Relaxed structures: BaNi4O8

The amount of Co in BaNi4O8 was varied, by putting it in place of one Ni atom (site 1 of 2) in cells of 52 and 13 atoms. In each cell the atoms and the lattice relaxed.

BaNi4O8 (R-3m), spin-polarized, relaxed in PBEsol:
{"group": "R-3m", "cell": {"a": 5.659, "c": 18.545}, "sites": [["Ba", "3a", 0, 0, 0], ["Ni", "3b", 0, 0, 0.5], ["Ni", "9d", 0, 0.5, 0.5], ["O", "6c", 0, 0, 0.2182], ["O", "18h", 0.005, 0.5025, 0.7813]]}

Co substituting for Ni (site 1 of 2) in BaNi4O8 (R-3m), 6.25% Co, spin-polarized, relaxed in PBEsol:
{"group": "R-3m", "cell": {"a": 11.302, "c": 18.513}, "sites": [["Ba", "3a", 0, 0, 0], ["Ba", "9e", 0, 0.5, 0], ["Co", "3b", 0, 0, 0.5], ["Ni", "9d", 0, 0.5, 0.5], ["Ni", "18g", 0, 0.2484, 0.5], ["Ni", "18h", 0.0836, 0.1671, 0.1667], ["O", "6c", 0, 0, 0.2182], ["O", "18h", 0.0017, 0.5008, 0.2181], ["O", "18h", 0.082, 0.164, 0.4477], ["O", "18h", 0.0822, 0.1645, 0.8853], ["O", "36i", 0.0029, 0.252, 0.2188]]}

Co substituting for Ni (site 1 of 2) in BaNi4O8 (R-3m), 25% Co, spin-polarized, relaxed in PBEsol:
{"group": "C2/m", "cell": {"a": 9.735, "b": 5.621, "c": 6.944, "beta": 117.86}, "sites": [["Ba", "2b", 0, 0.5, 0], ["Co", "2c", 0, 0, 0.5], ["Ni", "2d", 0, 0.5, 0.5], ["Ni", "4f", 0.25, 0.25, 0.5], ["O", "4i", 0.217, 0, 0.6582], ["O", "4i", 0.2178, 0.5, 0.6535], ["O", "8j", 0.0294, 0.2463, 0.3418]]}
